Relaxed structures: NiWO4

In NiWO4, the spins of the Ni atoms were started parallel, alternating in sign from one plane of Ni to the next, or absent. The atoms, the lattice and the sizes of the moments relaxed in each state.

NiWO4 (P2/c), spins ferromagnetic, relaxed in vdW-DF (SIESTA):
{"group": "P2/c", "cell": {"a": 4.66, "b": 5.796, "c": 5.014, "beta": 90.03}, "sites": [["Ni", "2f", 0.5, 0.3421, 0.75], ["O", "4g", 0.2201, 0.1079, 0.9329], ["O", "4g", 0.2578, 0.3773, 0.4042], ["W", "2e", 0, 0.1788, 0.25]]}

NiWO4 (P2/c), spins alternating (001) planes, relaxed in vdW-DF (SIESTA):
{"group": "P2/c", "cell": {"a": 4.659, "b": 5.796, "c": 5.012, "beta": 90.02}, "sites": [["Ni", "2f", 0.5, 0.3415, 0.25], ["O", "4g", 0.22, 0.108, 0.0676], ["O", "4g", 0.2577, 0.3772, 0.5956], ["W", "2e", 0, 0.179, 0.75]]}

NiWO4 (P2/c), spins alternating (100) planes, relaxed in vdW-DF (SIESTA):
{"group": "P2/c", "cell": {"a": 4.656, "b": 5.793, "c": 5.01, "beta": 90.02}, "sites": [["Ni", "2f", 0.5, 0.3418, 0.75], ["O", "4g", 0.2204, 0.1076, 0.9326], ["O", "4g", 0.2581, 0.3776, 0.4043], ["W", "2e", 0, 0.1789, 0.25]]}

NiWO4 (P2/c), no spin, relaxed in vdW-DF (SIESTA):
{"group": "P2/c", "cell": {"a": 4.602, "b": 5.742, "c": 5.001, "beta": 90.57}, "sites": [["Ni", "2f", 0.5, 0.3448, 0.75], ["O", "4g", 0.2239, 0.1099, 0.9301], ["O", "4g", 0.2624, 0.378, 0.4084], ["W", "2e", 0, 0.1757, 0.25]]}
